V4Re (I4/m)

This crystal was derived from Ta4Mo (I4/m) by replacing Mo by Re, then replacing Ta by V.

r2SCAN: meta-GGA DFT (VASP), gave the structure
PBEsol: plane-wave DFT (GPAW), relaxed for itself
PET-OMat-S: machine-learned potential, relaxed for itself

Computing times, on virtual CPUs of a shared Intel Xeon server
Method | k-points | One run
r2SCAN (VASP) | 13×13×13 | not given
PBEsol (GPAW) | 13×13×13 | 3 min on 8 CPUs
PET-OMat-S | n/a | under 1 s on 1 CPU
PBEsol+DMFT (w2dynamics) | 12×12×12 | not given
One run is the wall time to compute the 5-atom cell from scratch, at fixed geometry with those k-points, plus any analysis of its bands, orbitals and charges, which differs between methods. DMFT's k-points and times are for primitive cells, which can have fewer atoms, and one run covers its bands and all the iterations of its loop.

The density of states is a broadened average over interpolated bands, and can be 20% or more from the value at the Fermi level itself.

The crystal is tetragonal (I4/m). Its primitive cell in extended XYZ format, in Å:
5
Lattice="-3.3628 3.3628 1.49 3.3628 -3.3628 1.49 3.3628 3.3628 -1.49" pbc="T T T"
Re 0 0 0
V 2.706 1.351 0
V 0.657 2.012 1.49
V 1.351 4.019 0
V 2.012 -0.657 1.49

Property | r2SCAN | PBEsol | PET-OMat-S
Formation energy (eV/atom) | −0.255 | −0.208 | −0.213
Volume per atom (Å³) | 13.48 | 13.26 | 13.65
Bulk modulus (GPa) | n/a | n/a | 208
Density of states at E_F (states/eV per atom) | 1.07 | 1.08 | n/a

It has no band gap in r2SCAN, and the states at the Fermi level are mainly V d. Dynamical mean-field theory (PBEsol+DMFT in w2dynamics; U = 4.9 eV and J = 0.64 eV on V d) describes the paramagnet at 600 K. Such results depend on U and J. The paramagnet is a Fermi liquid. It has a mass enhancement of 1.3 and no large unscreened d moment.

At 0 K, PET-OMat-S finds no imaginary vibration in a supercell of 40 atoms.